Relaxed structures: SrTa3O6

One point defect at a time was put into SrTa3O6: Sr vacancy; Ta vacancy. The perfect cell has 50 atoms. Its lattice was held, and the atoms relaxed.

SrTa3O6 (R3m), relaxed in r2SCAN:
{"group": "R3m", "cell": {"a": 12.13, "c": 2.826}, "sites": [["O", "18c", 0.0045, 0.2146, 0.7176], ["Sr", "3a", 0, 0, 0.7144], ["Ta", "9b", 0.0219, 0.5109, 0.9285]]}

SrTa3O6 (R3m), relaxed in PBEsol:
{"group": "R3m", "cell": {"a": 12.034, "c": 2.825}, "sites": [["O", "18c", 0.0042, 0.2149, 0.7201], ["Sr", "3a", 0, 0, 0.7154], ["Ta", "9b", 0.0242, 0.5121, 0.9231]]}

SrTa3O6 (R3m), relaxed in r2SCAN+SOC:
{"group": "R3m", "cell": {"a": 12.131, "c": 2.826}, "sites": [["O", "18c", 0.0045, 0.2147, 0.7169], ["Sr", "3a", 0, 0, 0.7178], ["Ta", "9b", 0.0216, 0.5108, 0.9289]]}

A neutral Sr vacancy in SrTa3O6 (R3m), 50-atom cell, relaxed in r2SCAN:
{"group": "R3m", "cell": {"a": 12.13, "c": 14.129}, "sites": [["O", "18c", 0.1236, 0.4506, 0.2079], ["O", "18c", 0.1242, 0.4511, 0.4127], ["O", "18c", 0.1246, 0.4521, 0.0065], ["O", "18c", 0.1273, 0.4541, 0.6112], ["O", "18c", 0.1276, 0.4548, 0.8087], ["Sr", "3a", 0, 0, 0.0179], ["Sr", "3a", 0, 0, 0.2682], ["Sr", "3a", 0, 0, 0.5185], ["Sr", "3a", 0, 0, 0.7722], ["Ta", "9b", 0.1733, 0.3466, 0.9201], ["Ta", "9b", 0.1739, 0.3477, 0.1188], ["Ta", "9b", 0.1739, 0.3478, 0.7216], ["Ta", "9b", 0.1751, 0.3502, 0.521], ["Ta", "9b", 0.1771, 0.3543, 0.3193]]}

A neutral Sr vacancy in SrTa3O6 (R3m), 50-atom cell, relaxed in PBEsol:
{"group": "R3m", "cell": {"a": 12.034, "c": 14.123}, "sites": [["O", "18c", 0.1234, 0.4508, 0.2084], ["O", "18c", 0.1242, 0.4522, 0.0067], ["O", "18c", 0.1242, 0.4513, 0.4135], ["O", "18c", 0.127, 0.4545, 0.8091], ["O", "18c", 0.1272, 0.4543, 0.6122], ["Sr", "3a", 0, 0, 0.0194], ["Sr", "3a", 0, 0, 0.2724], ["Sr", "3a", 0, 0, 0.522], ["Sr", "3a", 0, 0, 0.771], ["Ta", "9b", 0.1744, 0.3487, 0.9181], ["Ta", "9b", 0.1748, 0.3497, 0.7201], ["Ta", "9b", 0.1755, 0.3509, 0.1167], ["Ta", "9b", 0.1764, 0.3527, 0.52], ["Ta", "9b", 0.1785, 0.357, 0.3177]]}

A neutral Sr vacancy in SrTa3O6 (R3m), 50-atom cell, relaxed in r2SCAN+SOC:
{"group": "R3m", "cell": {"a": 12.131, "c": 14.131}, "sites": [["O", "18c", 0.1236, 0.4506, 0.2079], ["O", "18c", 0.1242, 0.4511, 0.4126], ["O", "18c", 0.1246, 0.4521, 0.0064], ["O", "18c", 0.1273, 0.454, 0.6111], ["O", "18c", 0.1275, 0.4546, 0.8085], ["Sr", "3a", 0, 0, 0.0185], ["Sr", "3a", 0, 0, 0.269], ["Sr", "3a", 0, 0, 0.5194], ["Sr", "3a", 0, 0, 0.7726], ["Ta", "9b", 0.1732, 0.3465, 0.9201], ["Ta", "9b", 0.1738, 0.3476, 0.1189], ["Ta", "9b", 0.1738, 0.3477, 0.7215], ["Ta", "9b", 0.175, 0.3501, 0.521], ["Ta", "9b", 0.177, 0.3539, 0.3194]]}

A neutral Ta vacancy in SrTa3O6 (R3m), 50-atom cell, relaxed in r2SCAN:
49
Lattice="-6.0651 -3.5017 4.7095 6.0651 -3.5017 4.7095 0 7.0034 4.7095" pbc="T T T"
Sr 0 0.046 2.094
Ta -2.84 -1.639 3.569
Ta 2.84 -1.639 3.569
O -2.569 -0.049 4.838
O 2.569 -0.049 4.838
O -1.299 -2.159 4.884
O 1.299 -2.159 4.884
Sr 0 0.105 4.897
O -1.316 2.216 5.11
O 1.316 2.216 5.11
O -4.771 -1.409 6.278
O 4.771 -1.409 6.278
Ta 0 3.275 6.336
Ta -2.847 -1.64 6.38
Ta 2.847 -1.64 6.38
O -3.434 -3.575 6.775
O 3.434 -3.575 6.775
O -1.33 4.808 6.777
O 1.33 4.808 6.777
Ta 0 -3.618 7.286
Ta -3.26 1.878 7.417
Ta 3.26 1.878 7.417
O -1.316 -2.168 7.693
O 1.316 -2.168 7.693
O -2.619 -0.063 7.658
O 2.619 -0.063 7.658
O -1.222 2.274 7.701
O 1.222 2.274 7.701
Sr 0 0.031 7.761
O -1.228 -4.781 8.41
O 1.228 -4.781 8.41
O -3.445 3.501 8.679
O 3.445 3.501 8.679
O -4.62 1.366 8.789
O 4.62 1.366 8.789
Ta 0 3.326 9.105
Ta -2.932 -1.642 9.286
Ta 2.932 -1.642 9.286
Ta 0 -3.761 10.021
Ta -3.195 1.865 10.167
Ta 3.195 1.865 10.167
O -1.214 2.283 10.385
O 1.214 2.283 10.385
O -1.305 -2.262 10.479
O 1.305 -2.262 10.479
O -2.53 -0.036 10.554
Sr 0 -0.025 10.597
O 2.53 -0.036 10.554
Sr 0 -0.161 13.422

A neutral Ta vacancy in SrTa3O6 (R3m), 50-atom cell, relaxed in PBEsol:
49
Lattice="-6.0171 -3.474 4.7076 6.0171 -3.474 4.7076 0 6.9479 4.7076" pbc="T T T"
Sr 0 0.03 2.069
Ta -2.786 -1.608 3.555
Ta 2.786 -1.608 3.555
O -2.563 -0.051 4.846
O 2.563 -0.051 4.846
O -1.293 -2.153 4.897
O 1.293 -2.153 4.897
Sr 0 0.1 4.876
O -1.333 2.2 5.117
O 1.333 2.2 5.117
O -4.724 -1.399 6.262
O 4.724 -1.399 6.262
Ta 0 3.198 6.281
Ta -2.795 -1.616 6.375
Ta 2.795 -1.616 6.375
O -3.41 -3.541 6.788
O 3.41 -3.541 6.788
O -1.315 4.762 6.783
O 1.315 4.762 6.783
Ta 0 -3.607 7.242
Ta -3.257 1.881 7.388
Ta 3.257 1.881 7.388
O -1.308 -2.154 7.734
O 1.308 -2.154 7.734
O -2.615 -0.061 7.679
O 2.615 -0.061 7.679
Sr 0 0.047 7.719
O -1.221 2.264 7.708
O 1.221 2.264 7.708
O -1.217 -4.732 8.405
O 1.217 -4.732 8.405
O -3.424 3.476 8.686
O 3.424 3.476 8.686
O -4.595 1.343 8.787
O 4.595 1.343 8.787
Ta 0 3.265 9.112
Ta -2.849 -1.611 9.255
Ta 2.849 -1.611 9.255
Ta 0 -3.765 10.001
Ta -3.198 1.865 10.16
Ta 3.198 1.865 10.16
O -1.213 2.257 10.398
O 1.213 2.257 10.398
O -1.306 -2.254 10.507
O 1.306 -2.254 10.507
Sr 0 -0.017 10.541
O -2.519 -0.033 10.573
O 2.519 -0.033 10.573
Sr 0 -0.138 13.376

A neutral Ta vacancy in SrTa3O6 (R3m), 50-atom cell, relaxed in r2SCAN+SOC:
49
Lattice="-6.0654 -3.5018 4.7104 6.0654 -3.5018 4.7104 0 7.0037 4.7104" pbc="T T T"
Sr 0 0.052 2.102
Ta -2.843 -1.64 3.568
Ta 2.843 -1.64 3.568
O -2.57 -0.049 4.836
O 2.57 -0.049 4.836
O -1.3 -2.159 4.881
O 1.3 -2.159 4.881
Sr 0 0.104 4.908
O -1.315 2.217 5.109
O 1.315 2.217 5.109
O -4.772 -1.408 6.277
O 4.772 -1.408 6.277
Ta 0 3.277 6.338
Ta -2.848 -1.641 6.382
Ta 2.848 -1.641 6.382
O -3.433 -3.576 6.774
O 3.433 -3.576 6.774
O -1.33 4.809 6.775
O 1.33 4.809 6.775
Ta 0 -3.619 7.289
Ta -3.257 1.878 7.419
Ta 3.257 1.878 7.419
O -1.316 -2.168 7.691
O 1.316 -2.168 7.691
O -2.618 -0.062 7.656
O 2.618 -0.062 7.656
O -1.222 2.277 7.702
O 1.222 2.277 7.702
Sr 0 0.032 7.772
O -1.228 -4.782 8.411
O 1.228 -4.782 8.411
O -3.445 3.501 8.68
O 3.445 3.501 8.68
O -4.617 1.365 8.792
O 4.617 1.365 8.792
Ta 0 3.328 9.109
Ta -2.937 -1.643 9.288
Ta 2.937 -1.643 9.288
Ta 0 -3.76 10.024
Ta -3.194 1.863 10.17
Ta 3.194 1.863 10.17
O -1.214 2.283 10.387
O 1.214 2.283 10.387
O -1.308 -2.262 10.478
O 1.308 -2.262 10.478
O -2.53 -0.037 10.555
Sr 0 -0.027 10.608
O 2.53 -0.037 10.555
Sr 0 -0.164 13.432
